Relaxed structures: TaAs

Films of TaAs with (110) faces were cut to different thicknesses. Each has the bulk's composition, and bare surfaces. The in-plane lattice was held at the bulk's, and all atoms relaxed.

The (110) surface of TaAs (I41md), 3.6 Å film, relaxed in PBEsol (VASP):
6
Lattice="6.2879 -0.0002 0 -1.8733 4.4778 0 0 0 15.4269" pbc="T T F"
As 4.18 0.336 6.197
Ta 2.247 2.11 6.958
As -0.214 2.541 7.713
Ta 4.366 4.457 7.713
Ta 3.081 0.119 8.469
As 3.174 2.741 9.23

The (110) surface of TaAs (I41md), 4.9 Å film, relaxed in PBEsol (VASP):
8
Lattice="6.2879 -0.0002 0 -1.8733 4.4778 0 0 0 16.6404" pbc="T T F"
As 4.068 0.227 6.31
Ta 2.377 2.137 7.109
As -0.158 2.768 7.131
Ta 6.184 0.085 7.824
Ta 3.04 0.085 8.817
Ta -0.767 2.137 9.532
As 2.986 2.768 9.509
As 0.924 0.227 10.331

The (110) surface of TaAs (I41md), 6.1 Å film, relaxed in PBEsol (VASP):
10
Lattice="6.2879 -0.0002 0 -1.8733 4.4778 0 0 0 17.8538" pbc="T T F"
As 4.142 0.152 6.366
Ta 2.212 1.898 6.777
As -0.142 2.751 7.384
Ta 0.026 0.178 7.929
Ta 3.146 0.001 8.927
As 3.165 2.64 8.927
Ta -0.791 2.132 9.925
As 0.923 0.206 10.469
Ta 1.968 2.482 11.077
As 3.953 0.604 11.488

The (110) surface of TaAs (I41md), 7.3 Å film, relaxed in PBEsol (VASP):
12
Lattice="6.2879 -0.0002 0 -1.8733 4.4778 0 0 0 19.0673" pbc="T T F"
As 4.04 0.166 6.293
Ta 2.289 2.007 6.813
As -0.142 2.709 7.48
Ta -0.037 0.138 7.729
Ta 3.15 0.067 8.907
As 3.119 2.738 9.013
As 0.912 0.499 10.055
Ta -0.93 2.306 10.16
Ta 2.17 2.377 11.338
As 3.938 0.47 11.587
Ta 4.496 4.246 12.255
As -0.041 2.405 12.775
